Crystal record: CrSn3 (I4/mmm)

This crystal was modelled from CrAl3 (I4/mmm) by replacing Al by Sn.

How was it computed?
We optimised the atoms and lattice with plane-wave r2SCAN in our DFT code, keeping the symmetry. For comparison we relaxed it with the hybrid HSE06 (our DFT code), PBEsol (our DFT code) and the machine-learned potential PET-OMat-S.

Computing times, on virtual CPUs of a shared AMD EPYC server
Method | k-points | One run
r2SCAN (our DFT code) | 10×10×10 | 3 min on 2 CPUs
r2SCAN (VASP) | 10×10×10 | not given
PBEsol (our DFT code) | 10×10×10 | 2.6 min on 1 CPU
r2SCAN+rVV10 (our DFT code) | 10×10×10 | 85 s on 2 CPUs
HSE06 (our DFT code) | 8×8×8 | 56 s on 16 CPUs
HISS (our DFT code) | 8×8×8 | 60 s on 16 CPUs
PET-OMat-S | n/a | under 1 s on 1 CPU
PBEsol+DMFT (w2dynamics) | 8×8×8 | not given
One run is the wall time to compute the 8-atom cell from scratch, at fixed geometry with those k-points, plus any analysis of its bands, orbitals and charges, which differs between methods. DMFT's k-points and times are for primitive cells, which can have fewer atoms, and one run covers its bands and all the iterations of its loop.

HSE06 tends to make a metal's bands too wide and its moments too large, so a GGA is often nearer to measurement. The density of states is a broadened average over interpolated bands, and can be 20% or more from the value at the Fermi level itself. Bulk CrSn3 was computed with parallel spins. At its relaxed geometry under PBEsol, the lower of two antiparallel starts ends within 15 meV per magnetic atom, so the true order is left open.

Where are the atoms?
{"space_group": "I4/mmm (No. 139)", "abc_angstrom": [4.567, 4.567, 18.349], "angles": [90, 90, 90], "sites": [["Sn", "4c", 0, 0.5, 0], ["Sn", "4d", 0, 0.5, 0.25], ["Sn", "4e", 0, 0, 0.3773], ["Cr", "4e", 0, 0, 0.1268]]}

What is known of its stability?
At 0 K, PET-OMat-S finds no imaginary vibration in a supercell of 32 atoms. In r2SCAN it is unstable against its elements.

What does the calculation predict?
Property | r2SCAN | HSE06 | PBEsol | PET-OMat-S
Formation energy (eV/atom) | 0.290 | 0.168 | 0.318 | 0.278
Spin moment per atom (μB) | 1.05 | 1.08 | 1.00 | n/a
Volume per atom (Å³) | 23.92 | 24.19 | 22.88 | 24.50
Bulk modulus (GPa) | n/a | n/a | n/a | 54
Density of states at E_F (states/eV per atom) | 0.46 | 0.41 | 0.51 | n/a
Highest phonon at Γ (cm⁻¹) | n/a | n/a | 133 | 119

It has no band gap in r2SCAN, and the states at the Fermi level are mainly Sn p and Cr d. It has none in HSE06 or HISS either. r2SCAN-L in the program VASP has no result, as it failed a test of convergence. Dynamical mean-field theory (PBEsol+DMFT in w2dynamics; U = 4.5 eV and J = 0.7 eV on Cr d) describes the paramagnet at 600 K. Such results depend on U and J. The paramagnet is a bad metal, in which d electrons of Cr scatter too strongly to form quasiparticles, so it has no mass enhancement. It has unscreened d moments of up to 4.5 μB.